Relaxed structures: SnGeSi4

In SnGeSi4, one Sn atom in 5 was replaced by Sb, Er or Bi. All runs used one cell of 30 atoms, in which the atoms and the lattice relaxed.

Sb substituting for Sn in SnGeSi4 (I-4m2), 1 in 5, relaxed in r2SCAN:
{"group": "I-4", "cell": {"a": 8.913, "c": 17.107}, "sites": [["Ge", "2c", 0, 0.5, 0.25], ["Ge", "8g", 0.1007, 0.1999, 0.7506], ["Sb", "2b", 0, 0, 0.5], ["Si", "4e", 0, 0, 0.1693], ["Si", "4f", 0, 0.5, 0.5936], ["Si", "8g", 0.0979, 0.6995, 0.6694], ["Si", "8g", 0.0982, 0.2005, 0.094], ["Si", "8g", 0.1013, 0.7003, 0.3306], ["Si", "8g", 0.1014, 0.2023, 0.4054], ["Sn", "8g", 0.1004, 0.701, 0.999]]}

Sb substituting for Sn in SnGeSi4 (I-4m2), 1 in 5, relaxed in PBEsol:
{"group": "I-4", "cell": {"a": 8.892, "c": 17.069}, "sites": [["Ge", "2c", 0, 0.5, 0.25], ["Ge", "8g", 0.1008, 0.1999, 0.7507], ["Sb", "2b", 0, 0, 0.5], ["Si", "4e", 0, 0, 0.1693], ["Si", "4f", 0, 0.5, 0.5936], ["Si", "8g", 0.0978, 0.6995, 0.6694], ["Si", "8g", 0.0978, 0.2006, 0.094], ["Si", "8g", 0.1013, 0.7003, 0.3306], ["Si", "8g", 0.1015, 0.2024, 0.4053], ["Sn", "8g", 0.1006, 0.7011, 0.9989]]}

Bi substituting for Sn in SnGeSi4 (I-4m2), 1 in 5, relaxed in r2SCAN:
{"group": "I-4", "cell": {"a": 8.931, "c": 17.167}, "sites": [["Bi", "2b", 0, 0, 0.5], ["Ge", "2c", 0, 0.5, 0.25], ["Ge", "8g", 0.0995, 0.1996, 0.7501], ["Si", "4e", 0, 0, 0.1692], ["Si", "4f", 0, 0.5, 0.5938], ["Si", "8g", 0.0994, 0.1999, 0.0937], ["Si", "8g", 0.0995, 0.6986, 0.6699], ["Si", "8g", 0.1019, 0.6994, 0.3301], ["Si", "8g", 0.1039, 0.2082, 0.4028], ["Sn", "8g", 0.0987, 0.7006, 0.9992]]}

Bi substituting for Sn in SnGeSi4 (I-4m2), 1 in 5, relaxed in PBEsol:
{"group": "I-4", "cell": {"a": 8.91, "c": 17.129}, "sites": [["Bi", "2b", 0, 0, 0.5], ["Ge", "2c", 0, 0.5, 0.25], ["Ge", "8g", 0.0996, 0.1995, 0.7502], ["Si", "4e", 0, 0, 0.1691], ["Si", "4f", 0, 0.5, 0.5939], ["Si", "8g", 0.0991, 0.2, 0.0938], ["Si", "8g", 0.0993, 0.6986, 0.67], ["Si", "8g", 0.102, 0.6994, 0.3301], ["Si", "8g", 0.104, 0.2084, 0.4029], ["Sn", "8g", 0.0988, 0.7008, 0.999]]}
